Relaxed structures: W3Mo5

In W3Mo5, one Mo atom in 20 (site 2 of 4) was replaced by Fe, Nb or Pb. All runs used one cell of 32 atoms, in which the atoms and the lattice relaxed.

W3Mo5 (P4mm), relaxed in r2SCAN+rVV10:
{"group": "P4mm", "cell": {"a": 4.456, "c": 6.302}, "sites": [["Mo", "1a", 0, 0, 0.4997], ["Mo", "1b", 0.5, 0.5, 0.0004], ["Mo", "1b", 0.5, 0.5, 0.4992], ["Mo", "2c", 0, 0.5, 0.2503], ["W", "1a", 0, 0, 0.001], ["W", "2c", 0, 0.5, 0.7495]]}

W3Mo5 (P4mm), relaxed in HSE06:
{"group": "P4mm", "cell": {"a": 4.448, "c": 6.293}, "sites": [["Mo", "1a", 0, 0, 0.4991], ["Mo", "1b", 0.5, 0.5, 0.0011], ["Mo", "1b", 0.5, 0.5, 0.4986], ["Mo", "2c", 0, 0.5, 0.2506], ["W", "1a", 0, 0, 0.0018], ["W", "2c", 0, 0.5, 0.7491]]}

W3Mo5 (P4mm), relaxed in HSE12:
{"group": "P4mm", "cell": {"a": 4.445, "c": 6.287}, "sites": [["Mo", "1a", 0, 0, 0.499], ["Mo", "1b", 0.5, 0.5, 0.0012], ["Mo", "1b", 0.5, 0.5, 0.4984], ["Mo", "2c", 0, 0.5, 0.2506], ["W", "1a", 0, 0, 0.002], ["W", "2c", 0, 0.5, 0.749]]}

Fe substituting for Mo (site 2 of 4) in W3Mo5 (P4mm), 1 in 20, spin-polarized, relaxed in r2SCAN:
{"group": "I4mm", "cell": {"a": 8.913, "c": 12.61}, "sites": [["Fe", "2a", 0, 0, 0.749], ["Mo", "2a", 0, 0, 0.25], ["Mo", "4b", 0, 0.5, 0.2502], ["Mo", "8c", 0.248, 0.248, 0.7503], ["Mo", "8c", 0.2499, 0.2499, 0.4997], ["Mo", "8d", 0, 0.2497, 0.3748], ["Mo", "8d", 0, 0.2497, 0.875], ["W", "2a", 0, 0, 0.5012], ["W", "2a", 0, 0, 0.9975], ["W", "4b", 0, 0.5, 0.4994], ["W", "8d", 0, 0.2498, 0.1254], ["W", "8d", 0, 0.2498, 0.6255]]}

Fe substituting for Mo (site 2 of 4) in W3Mo5 (P4mm), 1 in 20, spin-polarized, relaxed in PBEsol:
{"group": "I4mm", "cell": {"a": 8.856, "c": 12.531}, "sites": [["Fe", "2a", 0, 0, 0.748], ["Mo", "2a", 0, 0, 0.25], ["Mo", "4b", 0, 0.5, 0.2502], ["Mo", "8c", 0.2479, 0.2479, 0.7505], ["Mo", "8c", 0.2499, 0.2499, 0.4998], ["Mo", "8d", 0, 0.2491, 0.8747], ["Mo", "8d", 0, 0.2499, 0.3749], ["W", "2a", 0, 0, 0.501], ["W", "2a", 0, 0, 0.9972], ["W", "4b", 0, 0.5, 0.4992], ["W", "8d", 0, 0.2492, 0.6259], ["W", "8d", 0, 0.25, 0.1254]]}

Fe substituting for Mo (site 2 of 4) in W3Mo5 (P4mm), 1 in 20, spin-polarized, relaxed in r2SCAN+rVV10:
{"group": "I4mm", "cell": {"a": 8.892, "c": 12.58}, "sites": [["Fe", "2a", 0, 0, 0.749], ["Mo", "2a", 0, 0, 0.25], ["Mo", "4b", 0, 0.5, 0.2502], ["Mo", "8c", 0.248, 0.248, 0.7504], ["Mo", "8c", 0.2499, 0.2499, 0.4997], ["Mo", "8d", 0, 0.2496, 0.8749], ["Mo", "8d", 0, 0.2497, 0.3748], ["W", "2a", 0, 0, 0.5012], ["W", "2a", 0, 0, 0.9975], ["W", "4b", 0, 0.5, 0.4994], ["W", "8d", 0, 0.2497, 0.6255], ["W", "8d", 0, 0.2498, 0.1254]]}

Nb substituting for Mo (site 2 of 4) in W3Mo5 (P4mm), 1 in 20, relaxed in r2SCAN:
{"group": "I4mm", "cell": {"a": 8.943, "c": 12.651}, "sites": [["Mo", "2a", 0, 0, 0.2503], ["Mo", "4b", 0, 0.5, 0.2502], ["Mo", "8c", 0.2494, 0.2494, 0.2502], ["Mo", "8c", 0.25, 0.25, 0.9997], ["Mo", "8d", 0, 0.2495, 0.3745], ["Mo", "8d", 0, 0.2517, 0.8757], ["Nb", "2a", 0, 0, 0.7511], ["W", "2a", 0, 0, 0.0002], ["W", "2a", 0, 0, 0.4992], ["W", "4b", 0, 0.5, 0.4995], ["W", "8d", 0, 0.2495, 0.1255], ["W", "8d", 0, 0.2517, 0.6243]]}

Nb substituting for Mo (site 2 of 4) in W3Mo5 (P4mm), 1 in 20, relaxed in PBEsol:
{"group": "I4mm", "cell": {"a": 8.889, "c": 12.575}, "sites": [["Mo", "2a", 0, 0, 0.2504], ["Mo", "4b", 0, 0.5, 0.2502], ["Mo", "8c", 0.2494, 0.2494, 0.2503], ["Mo", "8c", 0.25, 0.25, 0.9997], ["Mo", "8d", 0, 0.2495, 0.3745], ["Mo", "8d", 0, 0.2515, 0.8756], ["Nb", "2a", 0, 0, 0.7511], ["W", "2a", 0, 0, 0.0002], ["W", "2a", 0, 0, 0.4991], ["W", "4b", 0, 0.5, 0.4994], ["W", "8d", 0, 0.2495, 0.1255], ["W", "8d", 0, 0.2515, 0.6244]]}

Nb substituting for Mo (site 2 of 4) in W3Mo5 (P4mm), 1 in 20, relaxed in r2SCAN+rVV10:
{"group": "I4mm", "cell": {"a": 8.922, "c": 12.622}, "sites": [["Mo", "2a", 0, 0, 0.2503], ["Mo", "4b", 0, 0.5, 0.2502], ["Mo", "8c", 0.2494, 0.2494, 0.2503], ["Mo", "8c", 0.25, 0.25, 0.9997], ["Mo", "8d", 0, 0.2495, 0.3745], ["Mo", "8d", 0, 0.2516, 0.8757], ["Nb", "2a", 0, 0, 0.7511], ["W", "2a", 0, 0, 0.0002], ["W", "2a", 0, 0, 0.4992], ["W", "4b", 0, 0.5, 0.4995], ["W", "8d", 0, 0.2495, 0.1255], ["W", "8d", 0, 0.2517, 0.6243]]}

Pb substituting for Mo (site 2 of 4) in W3Mo5 (P4mm), 1 in 20, relaxed in r2SCAN:
{"group": "I4mm", "cell": {"a": 8.966, "c": 12.7}, "sites": [["Mo", "2a", 0, 0, 0.2501], ["Mo", "4b", 0, 0.5, 0.2499], ["Mo", "8c", 0.2498, 0.2498, 0.4996], ["Mo", "8c", 0.2499, 0.2499, 0.2498], ["Mo", "8d", 0, 0.248, 0.3738], ["Mo", "8d", 0, 0.2579, 0.8794], ["Pb", "2a", 0, 0, 0.752], ["W", "2a", 0, 0, 0.0007], ["W", "2a", 0, 0, 0.4992], ["W", "4b", 0, 0.5, 0.4994], ["W", "8d", 0, 0.2482, 0.1263], ["W", "8d", 0, 0.258, 0.6209]]}

Pb substituting for Mo (site 2 of 4) in W3Mo5 (P4mm), 1 in 20, relaxed in PBEsol:
{"group": "I4mm", "cell": {"a": 8.914, "c": 12.624}, "sites": [["Mo", "2a", 0, 0, 0.2501], ["Mo", "4b", 0, 0.5, 0.25], ["Mo", "8c", 0.2496, 0.2496, 0.2499], ["Mo", "8c", 0.2498, 0.2498, 0.4995], ["Mo", "8d", 0, 0.2482, 0.3738], ["Mo", "8d", 0, 0.258, 0.8793], ["Pb", "2a", 0, 0, 0.7523], ["W", "2a", 0, 0, 0.0007], ["W", "2a", 0, 0, 0.4988], ["W", "4b", 0, 0.5, 0.4993], ["W", "8d", 0, 0.2483, 0.1263], ["W", "8d", 0, 0.2578, 0.621]]}

Pb substituting for Mo (site 2 of 4) in W3Mo5 (P4mm), 1 in 20, relaxed in r2SCAN+rVV10:
{"group": "I4mm", "cell": {"a": 8.944, "c": 12.669}, "sites": [["Mo", "2a", 0, 0, 0.2501], ["Mo", "4b", 0, 0.5, 0.25], ["Mo", "8c", 0.2498, 0.2498, 0.4996], ["Mo", "8c", 0.25, 0.25, 0.2499], ["Mo", "8d", 0, 0.2481, 0.3738], ["Mo", "8d", 0, 0.2578, 0.8793], ["Pb", "2a", 0, 0, 0.752], ["W", "2a", 0, 0, 0.0005], ["W", "2a", 0, 0, 0.4993], ["W", "4b", 0, 0.5, 0.4994], ["W", "8d", 0, 0.2482, 0.1263], ["W", "8d", 0, 0.2578, 0.621]]}

Pb substituting for Mo (site 2 of 4) in W3Mo5 (P4mm), 1 in 20, relaxed in HSE06:
{"group": "I4mm", "cell": {"a": 8.931, "c": 12.65}, "sites": [["Mo", "2a", 0, 0, 0.2504], ["Mo", "4b", 0, 0.5, 0.2501], ["Mo", "8c", 0.2498, 0.2498, 0.4993], ["Mo", "8c", 0.2499, 0.2499, 0.7501], ["Mo", "8d", 0, 0.2479, 0.3736], ["Mo", "8d", 0, 0.258, 0.8793], ["Pb", "2a", 0, 0, 0.7522], ["W", "2a", 0, 0, 0.0001], ["W", "2a", 0, 0, 0.4989], ["W", "4b", 0, 0.5, 0.499], ["W", "8d", 0, 0.248, 0.1266], ["W", "8d", 0, 0.2581, 0.621]]}

Pb substituting for Mo (site 2 of 4) in W3Mo5 (P4mm), 1 in 20, relaxed in HSE12:
{"group": "I4mm", "cell": {"a": 8.923, "c": 12.638}, "sites": [["Mo", "2a", 0, 0, 0.2504], ["Mo", "4b", 0, 0.5, 0.2501], ["Mo", "8c", 0.2498, 0.2498, 0.4992], ["Mo", "8c", 0.2499, 0.2499, 0.7502], ["Mo", "8d", 0, 0.2479, 0.3736], ["Mo", "8d", 0, 0.258, 0.8793], ["Pb", "2a", 0, 0, 0.7522], ["W", "2a", 0, 0, 0.4988], ["W", "2a", 0, 0, 0], ["W", "4b", 0, 0.5, 0.4989], ["W", "8d", 0, 0.2481, 0.1267], ["W", "8d", 0, 0.2581, 0.6211]]}
